Relaxed structures: GaAlO3

In GaAlO3, every O atom was replaced by S or Se. Each began in the structure of GaAlO3, and the atoms and the lattice relaxed within its symmetry.

GaAlS3 (R-3), relaxed in PBE (VASP):
{"group": "R-3", "cell": {"a": 6.141, "c": 16.648}, "sites": [["Al", "6c", 0, 0, 0.1535], ["Ga", "6c", 0, 0, 0.3589], ["S", "18f", 0.0093, 0.7015, 0.751]]}

GaAlS3 (R-3), relaxed in LDA (SIESTA):
{"group": "R-3", "cell": {"a": 6.06, "c": 16.349}, "sites": [["Al", "6c", 0, 0, 0.1525], ["Ga", "6c", 0, 0, 0.3583], ["S", "18f", 0.0084, 0.7015, 0.7507]]}

GaAlSe3 (R-3), relaxed in PBE (VASP):
{"group": "R-3", "cell": {"a": 6.525, "c": 17.68}, "sites": [["Al", "6c", 0, 0, 0.154], ["Ga", "6c", 0, 0, 0.3605], ["Se", "18f", 0.0111, 0.7037, 0.7506]]}

GaAlSe3 (R-3), relaxed in LDA (SIESTA):
{"group": "R-3", "cell": {"a": 6.42, "c": 17.292}, "sites": [["Al", "6c", 0, 0, 0.1531], ["Ga", "6c", 0, 0, 0.3578], ["Se", "18f", 0.0093, 0.3074, 0.7505]]}
